Relaxed structures: Zr3CN

One point defect at a time was put into Zr3CN: Zr vacancy; O interstitial. The perfect cell has 30 atoms. Its lattice was held, and the atoms relaxed.

A neutral Zr vacancy in Zr3CN (R3c), 30-atom cell, relaxed in PBE (VASP):
29
Lattice="2.8537 -4.9427 0 2.8537 4.9427 0 0 0 15.9528" pbc="T T T"
N 2.875 -1.668 0.082
Zr 1.967 0.025 1.337
Zr 4.711 1.664 1.332
Zr 1.934 3.241 1.323
C 0.021 0.008 2.561
N 2.859 1.656 2.75
Zr 3.877 0.046 3.995
Zr 0.946 1.618 3.989
Zr 3.77 3.341 3.991
C 2.854 -1.602 5.223
N 2.845 -4.925 5.429
Zr 4.709 -1.599 6.637
Zr 1.936 0.032 6.584
Zr 2.026 -3.189 6.698
C 2.94 1.643 7.808
N 2.67 -1.478 8.057
Zr 3.636 0.05 9.295
Zr 3.69 3.218 9.312
C 5.547 -0.134 10.554
N 2.973 1.655 10.798
Zr 1.841 0.01 11.959
Zr 4.808 1.522 11.99
Zr 1.979 3.235 12.013
C 2.854 -1.649 13.16
N 2.863 4.885 13.391
Zr 3.781 -3.282 14.612
Zr 1.023 -1.656 14.624
Zr 3.812 -0.076 14.622
C 2.86 1.627 15.86

A neutral O interstitial in Zr3CN (R3c), 30-atom cell, relaxed in PBE (VASP):
31
Lattice="2.8537 -4.9427 0 2.8537 4.9427 0 0 0 15.9528" pbc="T T T"
C 2.854 1.648 0.016
N 2.854 -1.648 0.08
Zr 1.952 0.034 1.357
Zr 4.702 1.674 1.357
Zr 1.907 3.235 1.357
C 0 0 2.572
N 2.854 1.648 2.786
Zr 3.857 0.019 3.998
Zr 0.942 1.593 3.998
Zr 3.762 3.33 3.998
C 2.854 -1.648 5.226
N 0 0 5.41
Zr 1.946 -3.261 6.644
Zr 4.704 -1.627 6.644
Zr 1.911 -0.055 6.644
C 2.854 1.648 7.853
N 2.854 -1.648 8.069
Zr 3.766 0.042 9.28
Zr 1.007 1.66 9.28
Zr 3.788 3.241 9.28
C 0 0 10.536
N 2.854 1.648 10.642
Zr 1.85 0.053 11.962
Zr 4.736 1.576 11.962
Zr 1.975 3.314 11.962
C 2.854 -1.648 13.177
O 2.854 1.648 13.292
N 0 0 13.394
Zr 3.803 -3.24 14.627
Zr 1 -1.673 14.627
Zr 3.758 -0.029 14.627
